Relaxed structures: LaY5Bi6

In LaY5Bi6, one Bi atom in 18 (site 2 of 2) was replaced by Ge or Te. All runs used one cell of 36 atoms, in which the atoms and the lattice relaxed.

LaY5Bi6 (C2/m), relaxed in r2SCAN+D3(BJ)-ATM:
{"group": "C2/m", "cell": {"a": 7.778, "b": 13.482, "c": 7.779, "beta": 109.5}, "sites": [["Bi", "4i", 0.2433, 0.5, 0.2525], ["Bi", "8j", 0.2445, 0.3298, 0.7448], ["La", "2a", 0, 0, 0], ["Y", "2d", 0, 0.5, 0.5], ["Y", "4g", 0, 0.3324, 0], ["Y", "4h", 0, 0.1638, 0.5]]}

LaY5Bi6 (C2/m), relaxed in HSE06:
{"group": "C2/m", "cell": {"a": 7.79, "b": 13.499, "c": 7.79, "beta": 109.49}, "sites": [["Bi", "4i", 0.2431, 0.5, 0.2524], ["Bi", "8j", 0.2444, 0.3297, 0.7447], ["La", "2a", 0, 0, 0], ["Y", "2d", 0, 0.5, 0.5], ["Y", "4g", 0, 0.3323, 0], ["Y", "4h", 0, 0.1637, 0.5]]}

LaY5Bi6 (C2/m), relaxed in HSEsol:
{"group": "C2/m", "cell": {"a": 7.716, "b": 13.362, "c": 7.717, "beta": 109.46}, "sites": [["Bi", "4i", 0.243, 0.5, 0.2523], ["Bi", "8j", 0.2443, 0.3297, 0.7446], ["La", "2a", 0, 0, 0], ["Y", "2d", 0, 0.5, 0.5], ["Y", "4g", 0, 0.3323, 0], ["Y", "4h", 0, 0.1636, 0.5]]}

Ge substituting for Bi (site 2 of 2) in LaY5Bi6 (C2/m), 1 in 18, relaxed in r2SCAN:
36
Lattice="-1.2916 -6.7492 -7.3372 -1.2913 6.7495 -7.3375 10.3992 0.0004 -7.3399" pbc="T T T"
Y 6.522 2.221 -18.356
Y 6.521 -2.213 -18.337
Bi 7.787 -4.448 -16.541
Bi 0.078 -0.002 -16.528
Bi 7.872 -0.004 -16.522
Bi 7.786 4.452 -16.544
Y 5.208 -4.483 -14.67
La -2.57 0.009 -14.665
La 5.202 -0.007 -14.668
Bi 2.52 0.036 -12.855
Bi 2.618 -4.487 -12.836
Bi 6.537 -2.298 -12.806
Bi -1.227 2.264 -12.771
Bi 6.536 2.3 -12.804
Bi 2.642 4.452 -12.806
Y 3.751 -2.218 -10.95
Y 7.807 -0.009 -11.016
Y 3.895 2.201 -11.014
Y 0.089 -4.415 -10.907
Y 0.078 -0.134 -10.91
Bi 5.173 -4.444 -9.225
Ge 1.286 -2.286 -9.198
Bi 5.259 -0.005 -9.201
Bi 1.275 2.299 -9.214
Bi 5.172 4.449 -9.218
Y 2.532 -4.369 -7.444
Y -1.147 -2.263 -7.401
La 2.544 -0.095 -7.417
Y 6.494 -2.261 -7.348
Y -1.283 2.25 -7.331
Y 2.606 4.483 -7.332
Bi 7.742 -0.003 -5.486
Bi 0.034 4.445 -5.463
Bi -0.025 0.043 -5.447
Y 1.301 -2.207 -3.678
Y 5.19 0.008 -3.68

Ge substituting for Bi (site 2 of 2) in LaY5Bi6 (C2/m), 1 in 18, relaxed in PBEsol:
36
Lattice="-1.2727 -6.6536 -7.239 -1.2721 6.6538 -7.2393 10.2498 0.0006 -7.2424" pbc="T T T"
Y 6.428 -2.174 -18.092
Y 6.43 2.177 -18.107
Bi 7.677 -4.382 -16.319
Bi 0.079 -0.001 -16.302
Bi 7.761 -0.007 -16.292
Bi 7.675 4.391 -16.326
Y 5.133 -4.42 -14.479
La -2.533 0.008 -14.469
La 5.126 -0.003 -14.476
Y 5.129 4.422 -14.489
Bi 2.577 -4.432 -12.669
Bi 2.477 0.044 -12.697
Bi 6.443 -2.265 -12.632
Bi -1.202 2.223 -12.59
Bi 6.442 2.267 -12.63
Bi 2.604 4.39 -12.633
Y 7.696 -0.004 -10.866
Y 3.84 2.163 -10.867
Y 0.087 -4.362 -10.762
Y 3.7 -2.178 -10.818
Y 0.074 -0.13 -10.765
Bi 5.098 -4.379 -9.108
Ge 1.268 -2.252 -9.076
Bi 5.182 -0.008 -9.077
Bi 1.256 2.264 -9.094
Bi 5.097 4.387 -9.097
Y 2.501 -4.307 -7.343
Y -1.132 -2.234 -7.287
La 2.509 -0.092 -7.318
Y -1.266 2.223 -7.234
Y 2.567 4.415 -7.238
Bi 7.63 -0.003 -5.419
Bi -0.021 0.052 -5.372
Bi 0.033 4.382 -5.389
Y 1.285 -2.167 -3.626
Y 5.117 0.007 -3.631

Ge substituting for Bi (site 2 of 2) in LaY5Bi6 (C2/m), 1 in 18, relaxed in r2SCAN+D3(BJ)-ATM:
36
Lattice="-1.2856 -6.7178 -7.3042 -1.2854 6.7181 -7.3044 10.3507 0.0003 -7.3067" pbc="T T T"
Y 6.49 -2.201 -18.254
Y 6.491 2.207 -18.272
Bi 7.75 -4.426 -16.466
Bi 0.078 -0.002 -16.453
Bi 7.749 4.431 -16.47
Bi 7.835 -0.005 -16.445
Y 5.183 -4.462 -14.605
La -2.559 0.009 -14.599
La 5.178 -0.006 -14.603
Bi 2.605 -4.468 -12.779
Bi 2.506 0.037 -12.8
Bi 6.507 -2.287 -12.747
Bi -1.22 2.252 -12.711
Bi 6.505 2.29 -12.745
Bi 2.629 4.431 -12.747
Y 7.771 -0.008 -10.965
Y 3.877 2.189 -10.965
Y 0.088 -4.397 -10.858
Y 3.735 -2.206 -10.904
Y 0.077 -0.132 -10.862
Bi 5.149 -4.423 -9.185
Ge 1.28 -2.276 -9.157
Bi 5.235 -0.005 -9.159
Bi 1.269 2.289 -9.173
Bi 5.147 4.428 -9.177
Y 2.522 -4.35 -7.409
Y -1.143 -2.253 -7.364
La 2.532 -0.095 -7.384
Y 6.463 -2.251 -7.315
Y -1.278 2.24 -7.298
Y 2.593 4.461 -7.3
Bi 7.705 -0.003 -5.462
Bi -0.025 0.044 -5.422
Bi 0.033 4.424 -5.438
Y 1.296 -2.195 -3.661
Y 5.167 0.008 -3.663

Ge substituting for Bi (site 2 of 2) in LaY5Bi6 (C2/m), 1 in 18, relaxed in HSE06:
36
Lattice="-1.2871 -6.7287 -7.3152 -1.2872 6.7287 -7.3152 10.3686 0 -7.3184" pbc="T T T"
Y 6.502 -2.204 -18.282
Y 6.503 2.209 -18.3
Bi 7.763 -4.434 -16.493
Bi 0.08 -0.003 -16.477
Bi 7.849 -0.005 -16.471
Bi 7.763 4.437 -16.495
Y 5.193 -4.468 -14.627
La -2.562 0.009 -14.621
La 5.187 -0.007 -14.625
Bi 2.612 -4.474 -12.798
Bi 6.519 -2.291 -12.766
Bi 2.51 0.039 -12.821
Bi 6.517 2.294 -12.764
Bi 2.635 4.437 -12.766
Bi -1.221 2.255 -12.729
Y 7.784 -0.009 -10.983
Y 3.884 2.191 -10.981
Y 0.089 -4.407 -10.875
Y 3.743 -2.207 -10.921
Y 0.078 -0.132 -10.879
Bi 5.159 -4.43 -9.2
Ge 1.283 -2.278 -9.17
Bi 5.246 -0.005 -9.173
Bi 1.271 2.293 -9.188
Bi 5.156 4.435 -9.192
Y 2.527 -4.356 -7.42
Y -1.144 -2.258 -7.375
La 2.536 -0.095 -7.395
Y 6.475 -2.256 -7.327
Y -1.279 2.244 -7.309
Y 2.599 4.467 -7.31
Bi 7.718 -0.004 -5.472
Bi -0.026 0.045 -5.43
Bi 0.033 4.43 -5.446
Y 1.298 -2.197 -3.667
Y 5.175 0.008 -3.67

Ge substituting for Bi (site 2 of 2) in LaY5Bi6 (C2/m), 1 in 18, relaxed in HSEsol:
36
Lattice="-1.2741 -6.6623 -7.2464 -1.2741 6.6624 -7.2464 10.2658 0 -7.25" pbc="T T T"
Y 6.438 -2.18 -18.111
Y 6.44 2.183 -18.127
Bi 7.687 -4.389 -16.337
Bi 0.081 -0.003 -16.321
Bi 7.773 -0.006 -16.314
Bi 7.686 4.394 -16.342
Y 5.142 -4.425 -14.492
La -2.536 0.008 -14.484
La 5.136 -0.005 -14.489
Bi 2.585 -4.432 -12.678
Bi 2.484 0.04 -12.703
Bi 6.455 -2.269 -12.645
Bi -1.207 2.231 -12.606
Bi 6.453 2.271 -12.644
Bi 2.609 4.394 -12.645
Y 7.708 -0.006 -10.878
Y 3.846 2.168 -10.878
Y 0.086 -4.369 -10.775
Y 3.709 -2.183 -10.823
Y 0.075 -0.127 -10.779
Bi 5.107 -4.386 -9.116
Ge 1.27 -2.256 -9.085
Bi 5.194 -0.006 -9.087
Bi 1.258 2.27 -9.103
Bi 5.105 4.391 -9.106
Y 2.505 -4.316 -7.348
Y -1.136 -2.236 -7.3
Y 6.411 -2.234 -7.258
La 2.513 -0.093 -7.325
Y -1.267 2.224 -7.241
Y 2.572 4.422 -7.243
Bi -0.025 0.047 -5.378
Bi 7.641 -0.004 -5.422
Bi 0.034 4.386 -5.394
Y 1.286 -2.173 -3.631
Y 5.125 0.007 -3.635

Te substituting for Bi (site 2 of 2) in LaY5Bi6 (C2/m), 1 in 18, relaxed in r2SCAN:
36
Lattice="-1.2944 -6.7615 -7.3586 -1.2958 6.7649 -7.3615 10.4127 0.0005 -7.3598" pbc="T T T"
Y 6.517 -2.212 -18.402
Y 6.517 2.216 -18.397
Bi 7.799 -4.452 -16.597
Bi 0.071 0.015 -16.577
Bi 7.888 0 -16.577
Y 5.214 -4.496 -14.722
Y 9.086 -2.264 -14.701
La 5.216 0.006 -14.723
Y 1.33 2.244 -14.698
Y 5.218 4.498 -14.717
La 9.113 6.761 -14.721
Bi 2.633 4.462 -12.851
Bi 2.636 -4.453 -12.832
Bi -1.251 -2.296 -12.83
Bi 6.545 -2.301 -12.841
Bi 2.555 -0.009 -12.849
Bi 6.546 2.303 -12.842
Y 3.945 -2.216 -11.06
Y -0.007 0.033 -11.062
Y 7.816 0.005 -11.037
Y 3.915 2.222 -11.04
Y 3.911 6.762 -11.04
Bi 5.171 -4.455 -9.234
Te 1.275 -2.309 -9.242
Bi 9.084 -2.302 -9.239
Bi 5.263 -0.004 -9.219
Bi 1.279 2.296 -9.239
Bi 5.18 4.463 -9.238
Y -1.296 2.275 -7.36
Y 2.606 4.497 -7.363
La 2.617 0.015 -7.35
Bi 0.035 -4.448 -5.494
Bi -0.054 -0.006 -5.512
Bi 7.748 0.003 -5.501
Y 1.305 -2.215 -3.676
Y 1.292 2.198 -3.695

Te substituting for Bi (site 2 of 2) in LaY5Bi6 (C2/m), 1 in 18, relaxed in PBEsol:
36
Lattice="-1.2771 -6.6699 -7.2579 -1.2784 6.6723 -7.2599 10.2639 0.0001 -7.2571" pbc="T T T"
Y 6.422 -2.175 -18.146
Y 6.422 2.179 -18.145
Bi 7.684 -4.395 -16.37
Bi 0.069 0.011 -16.343
Bi 7.773 0 -16.343
Y 5.138 -4.43 -14.517
Y 8.97 -2.238 -14.503
La 5.14 0.003 -14.519
Y 1.3 2.229 -14.506
Y 5.141 4.432 -14.514
La 8.983 6.67 -14.516
Bi 2.597 -4.398 -12.657
Bi -1.237 -2.265 -12.653
Bi 6.45 -2.269 -12.662
Bi 2.514 -0.005 -12.682
Bi 6.451 2.27 -12.661
Bi 2.595 4.402 -12.67
Y 3.871 -2.179 -10.902
Y 0 0.017 -10.899
Y 7.703 0.003 -10.886
Y 3.857 2.182 -10.888
Y 3.853 6.67 -10.888
Bi 5.097 -4.397 -9.11
Te 1.256 -2.276 -9.117
Bi 8.953 -2.27 -9.112
Bi 5.19 -0.003 -9.086
Bi 1.259 2.265 -9.114
Bi 5.105 4.403 -9.113
La 2.573 0.005 -7.256
Y -1.278 2.246 -7.258
Y 2.569 4.432 -7.26
Bi 0.035 -4.393 -5.412
Bi -0.054 -0.003 -5.438
Bi 7.636 0.002 -5.43
Y 1.285 -2.177 -3.627
Y 1.282 2.172 -3.635

Te substituting for Bi (site 2 of 2) in LaY5Bi6 (C2/m), 1 in 18, relaxed in r2SCAN+D3(BJ)-ATM:
36
Lattice="-1.2884 -6.7303 -7.325 -1.2897 6.7334 -7.3276 10.3648 0.0004 -7.3262" pbc="T T T"
Y 6.487 -2.2 -18.317
Y 6.487 2.204 -18.314
Bi 7.763 -4.432 -16.522
Bi 0.071 0.015 -16.5
Bi 7.852 0 -16.501
Y 5.19 -4.474 -14.654
La 5.193 0.005 -14.656
La 9.071 6.73 -14.654
Y 9.046 -2.254 -14.635
Y 1.323 2.235 -14.632
Y 5.194 4.476 -14.65
Bi 2.625 -4.433 -12.773
Bi -1.245 -2.286 -12.77
Bi 6.515 -2.291 -12.782
Bi 2.543 -0.009 -12.791
Bi 6.516 2.292 -12.782
Bi 2.621 4.441 -12.792
Y 3.925 -2.204 -11.008
Y -0.006 0.031 -11.01
Y 7.78 0.005 -10.987
Y 3.897 2.209 -10.989
Y 3.893 6.73 -10.989
Bi 5.147 -4.435 -9.193
Te 1.27 -2.298 -9.201
Bi 9.042 -2.292 -9.197
Bi 5.24 -0.004 -9.176
Bi 1.273 2.285 -9.197
Bi 5.156 4.442 -9.197
La 2.605 0.014 -7.317
Y -1.29 2.264 -7.326
Y 2.594 4.476 -7.329
Bi 0.035 -4.428 -5.468
Bi -0.054 -0.006 -5.487
Bi 7.712 0.003 -5.477
Y 1.299 -2.203 -3.66
Y 1.287 2.187 -3.677

Te substituting for Bi (site 2 of 2) in LaY5Bi6 (C2/m), 1 in 18, relaxed in HSE06:
36
Lattice="-1.29 -6.739 -7.3349 -1.2915 6.7424 -7.3377 10.3776 0.0003 -7.3361" pbc="T T T"
Y 6.494 -2.201 -18.343
Y 6.495 2.206 -18.339
Bi 7.772 -4.437 -16.546
Bi 0.073 0.016 -16.522
Bi 7.864 0 -16.523
Y 5.197 -4.478 -14.674
Y 9.056 -2.258 -14.655
La 5.199 0.005 -14.676
Y 1.324 2.239 -14.651
Y 5.2 4.481 -14.669
La 9.082 6.738 -14.674
Bi 2.628 -4.437 -12.788
Bi -1.246 -2.289 -12.786
Bi 6.523 -2.295 -12.799
Bi 2.545 -0.01 -12.808
Bi 6.524 2.296 -12.799
Bi 2.625 4.445 -12.809
Y 3.93 -2.205 -11.023
Y -0.007 0.032 -11.026
Y 7.789 0.004 -11.003
Y 3.901 2.21 -11.004
Y 3.898 6.738 -11.004
Bi 5.152 -4.44 -9.205
Te 1.271 -2.302 -9.213
Bi 9.052 -2.296 -9.211
Bi 5.247 -0.004 -9.188
Bi 1.273 2.289 -9.211
Bi 5.161 4.447 -9.21
La 2.609 0.016 -7.325
Y -1.292 2.269 -7.336
Y 2.597 4.481 -7.34
Bi 0.035 -4.432 -5.476
Bi -0.055 -0.007 -5.496
Bi 7.72 0.004 -5.485
Y 1.3 -2.204 -3.665
Y 1.288 2.189 -3.682

Te substituting for Bi (site 2 of 2) in LaY5Bi6 (C2/m), 1 in 18, relaxed in HSEsol:
36
Lattice="-1.2774 -6.6751 -7.2639 -1.2786 6.6783 -7.2666 10.2772 0.0005 -7.2653" pbc="T T T"
Y 6.432 -2.178 -18.165
Y 6.433 2.183 -18.162
Bi 7.696 -4.395 -16.387
Bi 0.073 0.014 -16.361
Bi 7.788 0 -16.362
Y 5.147 -4.435 -14.532
Y 8.974 -2.237 -14.515
La 5.149 0.005 -14.533
Y 1.309 2.222 -14.512
Y 5.15 4.437 -14.528
La 8.995 6.675 -14.532
Bi 2.603 -4.396 -12.665
Bi -1.234 -2.268 -12.663
Bi 6.461 -2.273 -12.674
Bi 2.52 -0.009 -12.686
Bi 6.462 2.274 -12.674
Bi 2.6 4.403 -12.683
Y 3.888 -2.182 -10.914
Y -0.004 0.027 -10.916
Y 7.714 0.004 -10.897
Y 3.864 2.187 -10.898
Y 3.86 6.675 -10.898
Bi 5.103 -4.398 -9.117
Te 1.259 -2.28 -9.125
Bi 8.965 -2.274 -9.122
Bi 5.198 -0.004 -9.098
Bi 1.261 2.268 -9.123
Bi 5.112 4.405 -9.122
La 2.582 0.013 -7.256
Y -1.278 2.247 -7.265
Y 2.573 4.437 -7.268
Bi 0.035 -4.391 -5.421
Bi -0.055 -0.006 -5.443
Bi 7.645 0.003 -5.433
Y 1.287 -2.181 -3.63
Y 1.278 2.169 -3.644
